Relaxed structures: Rh5CuAl6

Films of Rh5CuAl6 with (001) faces were cut to different thicknesses. Each has the bulk's composition, and bare surfaces. Indices refer to the conventional cell of the ordered crystal (Immm). On the cubic axes of the simpler crystal in which Cu and Rh aren't told apart, (001) is of the type {110}. The in-plane lattice was held at the bulk's, and all atoms relaxed.

Rh5CuAl6 (Immm), relaxed in PBEsol:
{"group": "Immm", "cell": {"a": 4.231, "b": 5.841, "c": 12.75}, "sites": [["Al", "4h", 0, 0.2464, 0.5], ["Al", "8l", 0, 0.2514, 0.167], ["Cu", "2d", 0, 0.5, 0], ["Rh", "2a", 0, 0, 0], ["Rh", "4i", 0, 0, 0.3318], ["Rh", "4j", 0, 0.5, 0.3362]]}

The (001) surface of Rh5CuAl6 (Immm), 6.4 Å film, relaxed in r2SCAN:
12
Lattice="5.8562 0 0 0 4.2368 0 0 0 17.2889" pbc="T T F"
Al 1.469 2.118 6.42
Al 4.387 2.118 6.42
Rh 2.928 0 6.626
Rh 0 0 6.693
Al 1.494 0 8.644
Al 4.362 0 8.644
Cu 0 2.118 8.644
Rh 2.928 2.118 8.644
Rh 0 0 10.596
Rh 2.928 0 10.662
Al 1.469 2.118 10.869
Al 4.387 2.118 10.869

The (001) surface of Rh5CuAl6 (Immm), 6.4 Å film, relaxed in PBEsol:
12
Lattice="5.8414 0 0 0 4.2307 0 0 0 17.2889" pbc="T T F"
Al 1.467 2.115 6.414
Al 4.375 2.115 6.414
Rh 2.921 0 6.631
Rh 0 0 6.694
Al 1.49 0 8.644
Al 4.352 0 8.644
Cu 0 2.115 8.644
Rh 2.921 2.115 8.644
Rh 0 0 10.595
Rh 2.921 0 10.658
Al 1.467 2.115 10.875
Al 4.375 2.115 10.875

The (001) surface of Rh5CuAl6 (Immm), 12.8 Å film, relaxed in r2SCAN:
24
Lattice="5.8562 0 0 0 4.2368 0 0 0 23.664" pbc="T T F"
Al 1.47 2.118 6.42
Al 4.386 2.118 6.42
Rh 2.928 0 6.649
Rh 0 0 6.683
Al 1.478 0 8.636
Al 4.378 0 8.636
Cu 0 2.118 8.66
Rh 2.928 2.118 8.718
Rh 0 0 10.743
Rh 2.928 0 10.769
Al 1.466 2.118 10.786
Al 4.39 2.118 10.786
Al 1.462 0 12.878
Al 4.394 0 12.878
Rh 0 2.118 12.895
Rh 2.928 2.118 12.921
Rh 0 0 14.946
Cu 2.928 0 15.004
Al 1.45 2.118 15.028
Al 4.406 2.118 15.028
Rh 0 2.118 17.015
Rh 2.928 2.118 16.981
Al 1.458 0 17.244
Al 4.399 0 17.244

The (001) surface of Rh5CuAl6 (Immm), 12.8 Å film, relaxed in PBEsol:
24
Lattice="5.8414 0 0 0 4.2307 0 0 0 23.664" pbc="T T F"
Al 1.47 2.115 6.411
Al 4.372 2.115 6.411
Rh 0 0 6.689
Rh 2.921 0 6.659
Al 1.474 0 8.644
Al 4.367 0 8.644
Cu 0 2.115 8.655
Rh 2.921 2.115 8.723
Rh 0 0 10.746
Rh 2.921 0 10.772
Al 1.461 2.115 10.785
Al 4.38 2.115 10.785
Al 1.46 0 12.879
Al 4.382 0 12.879
Rh 0 2.115 12.893
Rh 2.921 2.115 12.918
Rh 0 0 14.941
Cu 2.921 0 15.009
Al 1.447 2.115 15.02
Al 4.395 2.115 15.02
Rh 0 2.115 17.005
Rh 2.921 2.115 16.975
Al 1.451 0 17.253
Al 4.39 0 17.253

The (001) surface of Rh5CuAl6 (Immm), 19.1 Å film, relaxed in r2SCAN:
36
Lattice="5.8562 0 0 0 4.2368 0 0 0 30.0391" pbc="T T F"
Al 1.468 2.118 6.42
Al 4.389 2.118 6.42
Rh 2.928 0 6.646
Rh 0 0 6.683
Al 1.477 0 8.637
Al 4.38 0 8.637
Cu 0 2.118 8.661
Rh 2.928 2.118 8.706
Rh 0 0 10.751
Rh 2.928 0 10.751
Al 1.466 2.118 10.784
Al 4.39 2.118 10.784
Al 1.473 0 12.891
Al 4.383 0 12.891
Rh 0 2.118 12.913
Rh 2.928 2.118 12.884
Rh 0 0 15.02
Cu 2.928 0 15.02
Al 1.481 2.118 15.02
Al 4.375 2.118 15.02
Al 1.473 0 17.148
Al 4.383 0 17.148
Rh 0 2.118 17.126
Rh 2.928 2.118 17.156
Rh 0 0 19.288
Rh 2.928 0 19.288
Al 1.466 2.118 19.255
Al 4.39 2.118 19.255
Rh 2.928 2.118 21.333
Al 1.477 0 21.402
Al 4.38 0 21.402
Cu 0 2.118 21.378
Rh 0 0 23.357
Rh 2.928 0 23.393
Al 1.468 2.118 23.619
Al 4.389 2.118 23.619

The (001) surface of Rh5CuAl6 (Immm), 19.1 Å film, relaxed in PBEsol:
36
Lattice="5.8414 0 0 0 4.2307 0 0 0 30.0391" pbc="T T F"
Al 1.467 2.115 6.416
Al 4.375 2.115 6.416
Rh 0 0 6.693
Rh 2.921 0 6.661
Al 1.472 0 8.649
Al 4.369 0 8.649
Cu 0 2.115 8.66
Rh 2.921 2.115 8.716
Rh 0 0 10.758
Rh 2.921 0 10.758
Al 1.461 2.115 10.788
Al 4.38 2.115 10.788
Al 1.469 0 12.894
Al 4.373 0 12.894
Rh 0 2.115 12.917
Rh 2.921 2.115 12.886
Rh 0 0 15.02
Cu 2.921 0 15.02
Al 1.477 2.115 15.02
Al 4.365 2.115 15.02
Al 1.469 0 17.145
Al 4.373 0 17.145
Rh 0 2.115 17.122
Rh 2.921 2.115 17.153
Rh 0 0 19.281
Rh 2.921 0 19.281
Al 1.461 2.115 19.251
Al 4.38 2.115 19.251
Rh 2.921 2.115 21.323
Al 1.472 0 21.39
Al 4.369 0 21.39
Cu 0 2.115 21.38
Rh 0 0 23.346
Rh 2.921 0 23.378
Al 1.467 2.115 23.623
Al 4.375 2.115 23.623
